Relaxed structures: VSi2

In VSi2, a fraction x of the Si atoms was replaced by Ge. Every composition used one cell of 9 atoms with 6 of these sites, and the atoms and the lattice relaxed.

VSi2 (P6422), relaxed in r2SCAN (VASP):
{"group": "P6_422", "cell": {"a": 4.534, "c": 6.322}, "sites": [["Si", "6i", 0.1625, 0.3249, 0], ["V", "3c", 0, 0.5, "1/3"]]}

V3Si5Ge (C2), relaxed in PBEsol (GPAW):
{"group": "C2", "cell": {"a": 4.575, "b": 7.924, "c": 6.373, "beta": 90.01}, "sites": [["Ge", "2a", 0, 0.1654, 0], ["Si", "2a", 0, 0.8374, 0], ["Si", "4c", 0.244, 0.9182, 0.6678], ["Si", "4c", 0.2483, 0.0794, 0.3379], ["V", "2a", 0, 0.5005, 0], ["V", "4c", 0.2473, 0.7507, 0.3359]]}

V3SiGe5 (C2), relaxed in PBEsol (GPAW):
{"group": "C2", "cell": {"a": 4.72, "b": 8.182, "c": 6.522, "beta": 90.0}, "sites": [["Ge", "2a", 0, 0.1661, 0], ["Ge", "4c", 0.2464, 0.9152, 0.6708], ["Ge", "4c", 0.2495, 0.0829, 0.3347], ["Si", "2a", 0, 0.8352, 0], ["V", "2a", 0, 0.5004, 0], ["V", "4c", 0.247, 0.751, 0.3303]]}

VGe2 (P6422), relaxed in r2SCAN (VASP):
{"group": "P6_422", "cell": {"a": 4.777, "c": 6.564}, "sites": [["Ge", "6i", 0.1659, 0.3318, 0], ["V", "3c", 0, 0.5, "1/3"]]}
